Relaxed structures: Y2BiO2

In Y2BiO2, a fraction x of the Bi atoms was replaced by Sb. Every composition used one cell of 15 atoms with 3 of these sites, and the atoms and the lattice relaxed.

Y2BiO2 (Fmmm), relaxed in r2SCAN (VASP):
{"group": "Fmmm", "cell": {"a": 5.47, "b": 5.472, "c": 13.481}, "sites": [["Bi", "4a", 0, 0, 0], ["O", "8f", 0.25, 0.25, 0.25], ["Y", "8i", 0, 0, 0.3316]]}

Y2BiO2 (started in Fmmm), relaxed in PBEsol (VASP) (doubtful: it relaxed to a cell whose proportions differ from the given one's by over 8%):
{"group": "I4/mmm", "cell": {"a": 3.836, "c": 13.341}, "sites": [["Bi", "2a", 0, 0, 0], ["O", "4d", 0, 0.5, 0.25], ["Y", "4e", 0, 0, 0.3321]]}

Y6Bi2SbO6 (Fmmm), relaxed in PBEsol (VASP) (doubtful: it relaxed to a cell whose proportions differ from the given one's by over 8%):
{"group": "Fmmm", "cell": {"a": 5.412, "b": 13.272, "c": 16.233}, "sites": [["Bi", "8i", 0, 0, 0.3315], ["O", "8f", 0.25, 0.25, 0.25], ["O", "16j", 0.25, 0.25, 0.0831], ["Sb", "4a", 0, 0, 0], ["Y", "8h", 0, 0.1665, 0.5], ["Y", "16m", 0, 0.1674, 0.1662]]}

Y6BiSb2O6 (Fmmm), relaxed in PBEsol (VASP) (doubtful: it relaxed to a cell whose proportions differ from the given one's by over 8%):
{"group": "Fmmm", "cell": {"a": 5.399, "b": 13.205, "c": 16.193}, "sites": [["Bi", "4b", 0, 0, 0.5], ["O", "8f", 0.25, 0.25, 0.25], ["O", "16j", 0.25, 0.25, 0.0836], ["Sb", "8i", 0, 0, 0.1643], ["Y", "8h", 0, 0.1669, 0], ["Y", "16m", 0, 0.166, 0.3329]]}

Y2SbO2 (Fmmm), relaxed in r2SCAN (VASP):
{"group": "Fmmm", "cell": {"a": 5.432, "b": 5.436, "c": 13.29}, "sites": [["O", "8f", 0.25, 0.25, 0.25], ["Sb", "4a", 0, 0, 0], ["Y", "8i", 0, 0, 0.3337]]}

Y2SbO2 (Fmmm), relaxed in PBEsol (VASP) (doubtful: it relaxed to a cell whose proportions differ from the given one's by over 8%):
{"group": "Fmmm", "cell": {"a": 5.384, "b": 5.387, "c": 13.138}, "sites": [["O", "8f", 0.25, 0.25, 0.25], ["Sb", "4a", 0, 0, 0], ["Y", "8i", 0, 0, 0.3344]]}
